Relaxed structures: Tl2BiSbTe4

A uniaxial stress strained Tl2BiSbTe4 along [100]. Positive strain is tensile. Indices refer to the conventional cell of the ordered crystal (C2/m). The atoms and the rest of the lattice relaxed, so that the only stress is the imposed one.

Tl2BiSbTe4 (C2/m), relaxed in PBE (GPAW):
{"group": "C2/m", "cell": {"a": 16.044, "b": 4.533, "c": 7.852, "beta": 99.36}, "sites": [["Bi", "2d", 0, 0.5, 0.5], ["Sb", "2a", 0, 0, 0], ["Te", "4i", 0.1092, 0.5, 0.8761], ["Te", "4i", 0.1111, 0, 0.3637], ["Tl", "4i", 0.2468, 0, 0.7492]]}

Tl2BiSbTe4 (C2/m), -0.75% uniaxial strain along [100], relaxed in PBE (GPAW):
{"group": "C2/m", "cell": {"a": 15.925, "b": 4.545, "c": 7.863, "beta": 99.34}, "sites": [["Bi", "2d", 0, 0.5, 0.5], ["Sb", "2a", 0, 0, 0], ["Te", "4i", 0.1095, 0.5, 0.8761], ["Te", "4i", 0.1114, 0, 0.3637], ["Tl", "4i", 0.2468, 0, 0.7492]]}

Tl2BiSbTe4 (C2/m), +0.75% uniaxial strain along [100], relaxed in PBE (GPAW):
{"group": "C2/m", "cell": {"a": 16.165, "b": 4.521, "c": 7.841, "beta": 99.4}, "sites": [["Bi", "2d", 0, 0.5, 0.5], ["Sb", "2a", 0, 0, 0], ["Te", "4i", 0.1088, 0.5, 0.8762], ["Te", "4i", 0.1107, 0, 0.3638], ["Tl", "4i", 0.2469, 0, 0.7492]]}

Tl2BiSbTe4 (C2/m), +1.5% uniaxial strain along [100], relaxed in PBE (GPAW):
{"group": "C2/m", "cell": {"a": 16.286, "b": 4.51, "c": 7.831, "beta": 99.44}, "sites": [["Bi", "2d", 0, 0.5, 0.5], ["Sb", "2a", 0, 0, 0], ["Te", "4i", 0.1085, 0.5, 0.8763], ["Te", "4i", 0.1104, 0, 0.3639], ["Tl", "4i", 0.2469, 0, 0.7492]]}

Tl2BiSbTe4 (C2/m), +1.5% uniaxial strain along [100], other dimensions held, relaxed in PBE (GPAW):
{"group": "C2/m", "cell": {"a": 16.286, "b": 4.533, "c": 7.855, "beta": 99.51}, "sites": [["Bi", "2d", 0, 0.5, 0.5], ["Sb", "2a", 0, 0, 0], ["Te", "4i", 0.1082, 0.5, 0.8764], ["Te", "4i", 0.1101, 0, 0.3641], ["Tl", "4i", 0.2469, 0, 0.7493]]}
